Relaxed structures: KSbO3

Shear strain was applied to KSbO3 between [0001] and [11-20]. The strain is the decrease of the right angle between them, in hundredths of a radian. Only the atoms relaxed in the strained cells.

KSbO3 (R-3), +2.25% shear strain between [0001] and [11-20], relaxed in PBE:
{"group": "P-1", "cell": {"a": 5.48, "b": 5.48, "c": 6.903, "alpha": 67.24, "beta": 89.42, "gamma": 60.0}, "sites": [["K", "2i", 0.3646, 0.2745, 0.0827], ["O", "2i", 0.0382, 0.5196, 0.3122], ["O", "2i", 0.1616, 0.8745, 0.6871], ["O", "2i", 0.4468, 0.7189, 0.3131], ["Sb", "2i", 0.1641, 0.672, 0.4922]]}

KSbO3 (R-3), +4.5% shear strain between [0001] and [11-20], relaxed in PBE:
{"group": "P-1", "cell": {"a": 5.481, "b": 5.481, "c": 6.849, "alpha": 67.68, "beta": 88.84, "gamma": 60.01}, "sites": [["K", "2i", 0.3686, 0.2704, 0.0831], ["O", "2i", 0.0407, 0.5175, 0.3116], ["O", "2i", 0.1578, 0.8787, 0.6871], ["O", "2i", 0.451, 0.7152, 0.3134], ["Sb", "2i", 0.1641, 0.672, 0.4923]]}

KSbO3 (R-3), +6.75% shear strain between [0001] and [11-20], relaxed in PBE:
{"group": "P-1", "cell": {"a": 5.481, "b": 5.481, "c": 6.795, "alpha": 68.12, "beta": 88.25, "gamma": 60.03}, "sites": [["K", "2i", 0.3732, 0.2661, 0.0839], ["O", "2i", 0.0429, 0.5157, 0.3108], ["O", "2i", 0.154, 0.883, 0.687], ["O", "2i", 0.4552, 0.7116, 0.3138], ["Sb", "2i", 0.1641, 0.672, 0.4925]]}
